Relaxed structures: PtSn

In PtSn, one Sn atom in 16 was replaced by In or Bi. All runs used one cell of 32 atoms, in which the atoms and the lattice relaxed.

In substituting for Sn in PtSn (P63/mmc), 1 in 16, relaxed in r2SCAN (VASP):
{"group": "P-6m2", "cell": {"a": 8.277, "c": 10.97}, "sites": [["In", "1a", 0, 0, 0], ["Pt", "2h", "1/3", "2/3", 0.1251], ["Pt", "2h", "1/3", "2/3", 0.3746], ["Pt", "6n", 0.3327, 0.1663, 0.3752], ["Pt", "6n", 0.3376, 0.1688, 0.1253], ["Sn", "1b", 0, 0, 0.5], ["Sn", "2i", "2/3", "1/3", 0.2531], ["Sn", "3j", 0.0003, 0.5002, 0], ["Sn", "3k", 0.001, 0.5005, 0.5], ["Sn", "6n", 0.1661, 0.3321, 0.2483]]}

In substituting for Sn in PtSn (P63/mmc), 1 in 16, relaxed in PBEsol (VASP):
{"group": "P-6m2", "cell": {"a": 8.243, "c": 10.889}, "sites": [["In", "1a", 0, 0, 0], ["Pt", "2h", "1/3", "2/3", 0.1251], ["Pt", "2h", "1/3", "2/3", 0.3746], ["Pt", "6n", 0.3326, 0.1663, 0.3752], ["Pt", "6n", 0.3374, 0.1687, 0.1252], ["Sn", "1b", 0, 0, 0.5], ["Sn", "2i", "2/3", "1/3", 0.2527], ["Sn", "3j", 0.0004, 0.5002, 0], ["Sn", "3k", 0.0009, 0.5004, 0.5], ["Sn", "6n", 0.1661, 0.3321, 0.2484]]}

Bi substituting for Sn in PtSn (P63/mmc), 1 in 16, relaxed in r2SCAN (VASP):
{"group": "P-6m2", "cell": {"a": 8.312, "c": 10.967}, "sites": [["Bi", "1a", 0, 0, 0], ["Pt", "2h", "1/3", "2/3", 0.1248], ["Pt", "2h", "1/3", "2/3", 0.3753], ["Pt", "6n", 0.332, 0.166, 0.3753], ["Pt", "6n", 0.3424, 0.1712, 0.1264], ["Sn", "1b", 0, 0, 0.5], ["Sn", "2i", "2/3", "1/3", 0.2535], ["Sn", "3j", 0.0006, 0.5003, 0], ["Sn", "3k", 0.5, 0, 0.5], ["Sn", "6n", 0.1672, 0.3345, 0.2505]]}

Bi substituting for Sn in PtSn (P63/mmc), 1 in 16, relaxed in PBEsol (VASP):
{"group": "P-6m2", "cell": {"a": 8.277, "c": 10.889}, "sites": [["Bi", "1a", 0, 0, 0], ["Pt", "2h", "1/3", "2/3", 0.1249], ["Pt", "2h", "1/3", "2/3", 0.3752], ["Pt", "6n", 0.3319, 0.1659, 0.3753], ["Pt", "6n", 0.3425, 0.1712, 0.1263], ["Sn", "1b", 0, 0, 0.5], ["Sn", "2i", "2/3", "1/3", 0.254], ["Sn", "3j", 0.0008, 0.5004, 0], ["Sn", "3k", 0.0001, 0.5001, 0.5], ["Sn", "6n", 0.1671, 0.3342, 0.2503]]}
